Computed properties of Pt6CuAl (P4/mmm)

Pt6CuAl was built from Ni6CuAl (P4/mmm) by replacing Ni by Pt.

Method
VASP relaxed the cell in PBEsol, with PBE PAW potentials (Al, Cu, Pt), a 500 eV cutoff, Gaussian smearing of 0.1 eV. A copy was also relaxed with the machine-learned potential MACE-MPA-0.

Computing times, on virtual CPUs of a shared server
Method | k-points | One run
PBEsol (VASP) | 11×11×5 | 1.9 min on 2 CPUs
r2SCAN (VASP) | 11×11×5 | 5.5 min on 4 CPUs
MACE-MPA-0 | n/a | under 1 s on 1 CPU
One run is the wall time to compute the 8-atom cell from scratch, at fixed geometry with those k-points, plus any analysis of its bands, orbitals and charges, which differs between methods.

The density of states is a broadened average over interpolated bands, and can be 20% or more from the value at the Fermi level itself.

Structure
data_Pt6CuAl
_symmetry_space_group_name_H-M 'P4/mmm'
_symmetry_Int_Tables_number 123
_cell_length_a 3.86
_cell_length_b 3.86
_cell_length_c 7.711
_cell_angle_alpha 90
_cell_angle_beta 90
_cell_angle_gamma 90
loop_
_atom_site_label
_atom_site_fract_x
_atom_site_fract_y
_atom_site_fract_z
Al1 0 0 0
Pt1 0.5 0.5 0
Pt2 0.5 0.5 0.5
Pt3 0 0.5 0.2496
Cu1 0 0 0.5

Stability
At 0 K, MACE-MPA-0 finds no imaginary vibration in a supercell of 32 atoms.

Properties
Property | Method and value
Formation energy (eV/atom) | PBEsol gives −0.393, MACE-MPA-0 gives −0.391
Volume per atom (Å³) | PBEsol gives 14.36, MACE-MPA-0 gives 14.90
Bulk modulus (GPa) | MACE-MPA-0 gives 218
Density of states at E_F (states/eV per atom) | PBEsol gives 0.90

It has no band gap in PBEsol, and the states at the Fermi level are mainly Pt d.